Relaxed structures: Zr2Pt2GaSb

A uniaxial stress strained Zr2Pt2GaSb along [110]. Positive strain is tensile. Indices refer to the conventional cell of the ordered crystal (I-42d). The atoms and the rest of the lattice relaxed, so that the only stress is the imposed one.

Zr2Pt2GaSb (I-42d), +0.8% uniaxial strain along [110], relaxed in r2SCAN:
{"group": "Fdd2", "cell": {"a": 8.886, "b": 8.97, "c": 12.524}, "sites": [["Ga", "8a", 0, 0, 0.2501], ["Pt", "16b", 0.0028, 0.247, 0.3751], ["Sb", "8a", 0, 0, 0.7506], ["Zr", "8a", 0, 0, 0.005], ["Zr", "8a", 0, 0, 0.4941]]}

Zr2Pt2GaSb (I-42d), +0.8% uniaxial strain along [110], relaxed in PBEsol:
{"group": "Fdd2", "cell": {"a": 8.829, "b": 8.913, "c": 12.439}, "sites": [["Ga", "8a", 0, 0, 0.2502], ["Pt", "16b", 0.0027, 0.247, 0.3751], ["Sb", "8a", 0, 0, 0.7506], ["Zr", "8a", 0, 0, 0.0046], ["Zr", "8a", 0, 0, 0.4945]]}

Zr2Pt2GaSb (I-42d), +1.6% uniaxial strain along [110], relaxed in r2SCAN:
{"group": "Fdd2", "cell": {"a": 8.873, "b": 9.041, "c": 12.485}, "sites": [["Ga", "8a", 0, 0, 0.2502], ["Pt", "16b", 0.0027, 0.2468, 0.3751], ["Sb", "8a", 0, 0, 0.7511], ["Zr", "8a", 0, 0, 0.0047], ["Zr", "8a", 0, 0, 0.4937]]}

Zr2Pt2GaSb (I-42d), +1.6% uniaxial strain along [110], relaxed in PBEsol:
{"group": "Fdd2", "cell": {"a": 8.817, "b": 8.983, "c": 12.398}, "sites": [["Ga", "8a", 0, 0, 0.2503], ["Pt", "16b", 0.0027, 0.2469, 0.3751], ["Sb", "8a", 0, 0, 0.7512], ["Zr", "8a", 0, 0, 0.0042], ["Zr", "8a", 0, 0, 0.4941]]}

Zr2Pt2GaSb (I-42d), +2.4% uniaxial strain along [110], relaxed in r2SCAN:
{"group": "Fdd2", "cell": {"a": 8.861, "b": 9.113, "c": 12.447}, "sites": [["Ga", "8a", 0, 0, 0.2502], ["Pt", "16b", 0.0027, 0.2466, 0.3752], ["Sb", "8a", 0, 0, 0.7517], ["Zr", "8a", 0, 0, 0.0044], ["Zr", "8a", 0, 0, 0.4933]]}

Zr2Pt2GaSb (I-42d), +2.4% uniaxial strain along [110], relaxed in PBEsol:
{"group": "Fdd2", "cell": {"a": 8.805, "b": 9.054, "c": 12.36}, "sites": [["Ga", "8a", 0, 0, 0.2504], ["Pt", "16b", 0.0026, 0.2467, 0.3752], ["Sb", "8a", 0, 0, 0.7517], ["Zr", "8a", 0, 0, 0.0039], ["Zr", "8a", 0, 0, 0.4937]]}

Zr2Pt2GaSb (I-42d), +2.4% uniaxial strain along [110], other dimensions held, relaxed in r2SCAN:
{"group": "Fdd2", "cell": {"a": 8.899, "b": 9.113, "c": 12.565}, "sites": [["Ga", "8a", 0, 0, 0.2502], ["Pt", "16b", 0.0028, 0.2466, 0.3752], ["Sb", "8a", 0, 0, 0.7514], ["Zr", "8a", 0, 0, 0.0047], ["Zr", "8a", 0, 0, 0.4933]]}

Zr2Pt2GaSb (I-42d), +2.4% uniaxial strain along [110], other dimensions held, relaxed in PBEsol:
{"group": "Fdd2", "cell": {"a": 8.842, "b": 9.054, "c": 12.481}, "sites": [["Ga", "8a", 0, 0, 0.2503], ["Pt", "16b", 0.0027, 0.2467, 0.3752], ["Sb", "8a", 0, 0, 0.7515], ["Zr", "8a", 0, 0, 0.0042], ["Zr", "8a", 0, 0, 0.4937]]}
